Relaxed structures: PdS

In PdS, one Pd atom in 16 (site 3 of 3) was replaced by Ca or Zr. All runs used one cell of 32 atoms, in which the atoms and the lattice relaxed.

Ca substituting for Pd (site 3 of 3) in PdS (P42/m), 1 in 16, relaxed in r2SCAN:
32
Lattice="-6.6032 6.4981 0 -6.5592 -6.454 0 6.5812 -0.0221 6.7075" pbc="T T T"
Pd -6.614 -3.239 0
Pd -9.64 -1.596 0
Pd -3.042 -1.52 0
Pd -3.522 1.678 0
Ca -9.907 2.233 0
Pd -6.616 3.221 0
S -7.848 -1.97 1.519
S -1.265 -2.041 1.54
S -5.325 2.011 1.524
S -5.437 -4.461 1.63
Pd -6.531 -0.015 1.747
Pd -0.039 -0.025 1.701
S -4.554 -1.258 1.805
S -2.058 1.22 1.782
S -4.561 5.27 1.81
S -8.484 1.178 1.981
Pd -3.288 -0.03 3.304
Pd -1.684 2.996 3.299
Pd -4.961 3.468 3.316
Pd -1.662 -3.48 3.409
Pd -4.939 -3.008 3.391
Pd 3.293 -0.052 3.404
S -1.903 1.156 4.726
S -2.037 -5.256 4.925
S 2.027 -1.28 4.902
S -4.54 -1.206 4.898
Pd -6.62 -0.003 5.006
Pd 0.051 -0.037 4.96
S -5.459 2.015 5.077
S -1.267 -1.992 5.188
S 1.256 1.989 5.183
S -1.287 4.435 5.167

Ca substituting for Pd (site 3 of 3) in PdS (P42/m), 1 in 16, relaxed in PBEsol:
32
Lattice="-6.5222 6.4297 0 -6.4938 -6.4012 0 6.508 -0.0142 6.6351" pbc="T T T"
Pd -6.537 -3.224 0
Pd -9.549 -1.603 0
Pd -3.022 -1.474 0
Pd -3.464 1.657 0
Ca -9.777 2.239 0
Pd -6.545 3.181 0
S -7.765 -1.956 1.5
S -1.26 -2.01 1.521
S -5.259 1.975 1.504
S -5.37 -4.441 1.607
Pd -6.459 -0.024 1.738
Pd -0.036 -0.031 1.694
S -4.513 -1.26 1.792
S -2.026 1.215 1.777
S -4.511 5.198 1.795
S -8.39 1.164 1.96
Pd -3.256 -0.037 3.272
Pd -1.669 2.988 3.27
Pd -4.896 3.409 3.284
Pd -1.654 -3.427 3.365
Pd -4.882 -3.006 3.351
Pd 3.252 -0.051 3.363
S -1.882 1.15 4.675
S 1.995 -1.274 4.843
S -4.496 -1.217 4.84
S -2.012 -5.201 4.858
Pd -6.544 -0.017 4.941
Pd 0.049 -0.038 4.897
S -5.384 1.974 5.028
S -1.257 -1.97 5.135
S 1.249 1.961 5.131
S -1.274 4.406 5.114

Ca substituting for Pd (site 3 of 3) in PdS (P42/m), 1 in 16, relaxed in r2SCAN+SOC:
32
Lattice="-6.6035 6.4987 0 -6.559 -6.454 0 6.5813 -0.0224 6.7088" pbc="T T T"
Pd -6.614 -3.239 0
Pd -9.64 -1.595 0
Pd -3.041 -1.52 0
Pd -3.522 1.678 0
Ca -9.908 2.232 0
Pd -6.616 3.222 0
S -7.848 -1.97 1.52
S -1.265 -2.041 1.541
S -5.325 2.012 1.524
S -5.437 -4.46 1.63
Pd -6.531 -0.015 1.748
Pd -0.039 -0.025 1.701
S -4.554 -1.258 1.806
S -2.059 1.22 1.783
S -4.562 5.27 1.81
S -8.484 1.178 1.982
Pd -3.288 -0.03 3.305
Pd -1.684 2.996 3.299
Pd -4.961 3.468 3.317
Pd -1.662 -3.48 3.41
Pd -4.939 -3.008 3.392
Pd 3.293 -0.053 3.404
S -1.903 1.156 4.727
S -2.037 -5.257 4.926
S 2.027 -1.28 4.903
S -4.539 -1.206 4.899
Pd -6.62 -0.003 5.007
Pd 0.051 -0.037 4.961
S -5.459 2.016 5.078
S -1.267 -1.993 5.189
S 1.256 1.99 5.184
S -1.287 4.435 5.168

Ca substituting for Pd (site 3 of 3) in PdS (P42/m), 1 in 16, relaxed in HSE06:
32
Lattice="-6.593 6.4639 0 -6.5505 -6.4214 0 6.5718 -0.0212 6.701" pbc="T T T"
Pd -6.62 -3.204 0
Pd -9.621 -1.562 0
Pd -3.026 -1.565 0
Pd -3.524 1.66 0
Ca -9.932 2.111 0
Pd -6.6 3.199 0
S -1.262 -2.041 1.53
S -7.843 -1.946 1.509
S -5.311 2.004 1.516
S -5.458 -4.419 1.636
Pd -6.513 -0.013 1.739
Pd -0.046 -0.021 1.695
S -4.537 -1.26 1.805
S -2.055 1.212 1.78
S -4.553 5.259 1.813
S -8.456 1.178 2
Pd -3.275 -0.027 3.296
Pd -1.67 2.975 3.285
Pd -4.957 3.465 3.307
Pd -1.649 -3.467 3.416
Pd -4.935 -2.977 3.394
Pd 3.297 -0.048 3.405
S -1.884 1.156 4.701
S -2.034 -5.231 4.921
S 2.035 -1.281 4.896
S -4.532 -1.184 4.888
Pd -6.617 0.001 5.006
Pd 0.059 -0.034 4.962
S -5.479 2.024 5.064
S -1.271 -1.967 5.192
S 1.26 1.983 5.185
S -1.283 4.401 5.171

Zr substituting for Pd (site 3 of 3) in PdS (P42/m), 1 in 16, relaxed in r2SCAN:
32
Lattice="-6.5078 6.5533 0 -6.4687 -6.5143 0 6.4882 -0.0195 6.6672" pbc="T T T"
Pd -6.423 -3.292 0
Pd -9.486 -1.716 0
Pd -3.019 -1.502 0
Pd -3.494 1.663 0
Zr -9.782 2.464 0
Pd -6.562 3.244 0
S -7.713 -2.053 1.528
S -5.262 2.018 1.524
S -5.223 -4.524 1.581
S -1.251 -2.028 1.554
Pd 0.005 -0.032 1.636
Pd -6.49 -0.009 1.663
S -4.517 -1.237 1.827
S -8.492 1.219 1.808
S -2.021 1.226 1.782
S -4.494 5.266 1.769
Pd -1.694 -3.528 3.342
Pd -3.258 -0.025 3.336
Pd -1.713 3.006 3.325
Pd -4.821 3.5 3.302
Pd -3.277 6.509 3.331
Pd -4.802 -3.033 3.365
S 1.972 -1.256 4.84
S -2.002 -5.308 4.885
S -4.474 -1.267 4.898
S -2.004 1.199 4.859
Pd -6.483 -0.012 5.031
Pd -0.002 -0.029 5.005
S -1.225 -2.072 5.14
S -5.243 2.01 5.086
S 1.226 1.998 5.143
S -1.27 4.505 5.114

Zr substituting for Pd (site 3 of 3) in PdS (P42/m), 1 in 16, relaxed in PBEsol:
32
Lattice="-6.4253 6.4983 0 -6.3768 -6.4498 0 6.401 -0.0243 6.6037" pbc="T T T"
Pd -6.307 -3.265 0
Pd -9.375 -1.722 0
Pd -3.002 -1.431 0
Pd -3.429 1.651 0
Zr -9.611 2.486 0
Pd -6.5 3.216 0
S -7.609 -2.034 1.505
S -1.25 -1.987 1.53
S -5.193 1.995 1.502
S -5.124 -4.497 1.562
Pd 0.011 -0.028 1.622
Pd -6.411 -0.006 1.655
S -4.469 -1.228 1.82
S -8.375 1.216 1.798
S -1.983 1.229 1.778
S -4.444 5.203 1.757
Pd -1.679 -3.471 3.299
Pd -4.736 -3.028 3.328
Pd -3.214 -0.027 3.308
Pd -1.703 3.003 3.305
Pd -4.76 3.446 3.276
Pd -3.238 6.447 3.296
S -1.959 -5.245 4.825
S -4.42 -1.271 4.847
S 1.932 -1.252 4.784
S -1.974 1.192 4.805
Pd -0.01 -0.03 4.949
Pd -6.39 -0.004 4.982
S -5.148 1.977 5.042
S -1.208 -2.058 5.099
S 1.208 1.971 5.101
S -1.274 4.487 5.074

Zr substituting for Pd (site 3 of 3) in PdS (P42/m), 1 in 16, relaxed in r2SCAN+SOC:
32
Lattice="-6.5092 6.5546 0 -6.4686 -6.5141 0 6.4889 -0.0203 6.6679" pbc="T T T"
Pd -6.425 -3.29 0
Pd -9.486 -1.715 0
Pd -3.017 -1.503 0
Pd -3.496 1.665 0
Zr -9.782 2.465 0
Pd -6.562 3.245 0
S -7.714 -2.052 1.528
S -5.264 2.018 1.524
S -5.224 -4.522 1.58
S -1.25 -2.029 1.554
Pd 0.006 -0.031 1.634
Pd -6.492 -0.009 1.662
S -4.517 -1.236 1.827
S -8.493 1.219 1.809
S -2.022 1.226 1.781
S -4.495 5.268 1.769
Pd -1.694 -3.529 3.343
Pd -3.258 -0.024 3.336
Pd -1.714 3.005 3.325
Pd -4.823 3.502 3.303
Pd -3.279 6.51 3.332
Pd -4.802 -3.032 3.365
S 1.972 -1.256 4.841
S -2.001 -5.309 4.887
S -4.475 -1.266 4.899
S -2.004 1.199 4.859
Pd -6.483 -0.011 5.034
Pd -0.003 -0.029 5.005
S -1.225 -2.073 5.14
S -5.244 2.012 5.088
S 1.225 1.998 5.144
S -1.27 4.505 5.114
